Relaxed structures: BiFeO3

In BiFeO3, one Bi atom in 8 was replaced by Zn, Sn or Sb. All runs used one cell of 40 atoms, in which the atoms and the lattice relaxed.

BiFeO3 (R-3), spin-polarized, relaxed in PBEsol:
{"group": "R-3", "cell": {"a": 5.221, "c": 18.097}, "sites": [["Bi", "6c", 0, 0, 0.1139], ["Fe", "6c", 0, 0, 0.335], ["O", "18f", 0.0023, 0.36, 0.9404]]}

Zn substituting for Bi in BiFeO3 (R-3), 1 in 8, spin-polarized, relaxed in PBEsol:
{"group": "R3", "cell": {"a": 10.672, "c": 15.512}, "sites": [["Bi", "3a", 0, 0, 0.1546], ["Bi", "9b", 0.1667, 0.8134, 0.1894], ["Bi", "9b", 0.1869, 0.4077, 0.4648], ["Fe", "3a", 0, 0, 0.3603], ["Fe", "3a", 0, 0, 0.6468], ["Fe", "9b", 0.1603, 0.8206, 0.9884], ["Fe", "9b", 0.1628, 0.3431, 0.6721], ["O", "9b", 0.0015, 0.178, 0.9215], ["O", "9b", 0.0048, 0.8285, 0.0604], ["O", "9b", 0.0182, 0.3709, 0.7322], ["O", "9b", 0.0213, 0.1709, 0.5883], ["O", "9b", 0.0326, 0.6817, 0.5939], ["O", "9b", 0.0694, 0.901, 0.7407], ["O", "9b", 0.1659, 0.0355, 0.2638], ["O", "9b", 0.1731, 0.6813, 0.0782], ["Zn", "3a", 0, 0, 0.9576]]}

Sn substituting for Bi in BiFeO3 (R-3), 1 in 8, spin-polarized, relaxed in PBEsol:
{"group": "R3", "cell": {"a": 10.374, "c": 18.134}, "sites": [["Bi", "3a", 0, 0, 0.1143], ["Bi", "9b", 0.0075, 0.5061, 0.8849], ["Bi", "9b", 0.1706, 0.8227, 0.4481], ["Fe", "3a", 0, 0, 0.3408], ["Fe", "3a", 0, 0, 0.656], ["Fe", "9b", 0.1658, 0.3349, 0.6656], ["Fe", "9b", 0.1671, 0.8328, 0.0011], ["O", "9b", 0.0009, 0.8184, 0.0619], ["O", "9b", 0.0126, 0.3426, 0.7283], ["O", "9b", 0.0132, 0.1705, 0.5999], ["O", "9b", 0.0175, 0.8503, 0.7173], ["O", "9b", 0.0176, 0.6677, 0.6062], ["O", "9b", 0.1561, 0.4863, 0.6122], ["O", "9b", 0.1655, 0.0142, 0.2769], ["O", "9b", 0.1691, 0.159, 0.3962], ["Sn", "3a", 0, 0, 0.8933]]}

Sb substituting for Bi in BiFeO3 (R-3), 1 in 8, spin-polarized, relaxed in PBEsol:
{"group": "R3", "cell": {"a": 10.389, "c": 18.463}, "sites": [["Bi", "3a", 0, 0, 0.1128], ["Bi", "9b", 0.0029, 0.5024, 0.8872], ["Bi", "9b", 0.1696, 0.34, 0.4456], ["Fe", "3a", 0, 0, 0.3366], ["Fe", "3a", 0, 0, 0.6614], ["Fe", "9b", 0.1657, 0.8314, 0.0005], ["Fe", "9b", 0.1664, 0.8325, 0.6673], ["O", "9b", 0.0004, 0.6805, 0.941], ["O", "9b", 0.0005, 0.8191, 0.0607], ["O", "9b", 0.0113, 0.8466, 0.7207], ["O", "9b", 0.0129, 0.3462, 0.7246], ["O", "9b", 0.0145, 0.1705, 0.6047], ["O", "9b", 0.1635, 0.4967, 0.61], ["O", "9b", 0.1665, 0.0131, 0.2759], ["O", "9b", 0.1673, 0.1571, 0.3935], ["Sb", "3a", 0, 0, 0.8943]]}
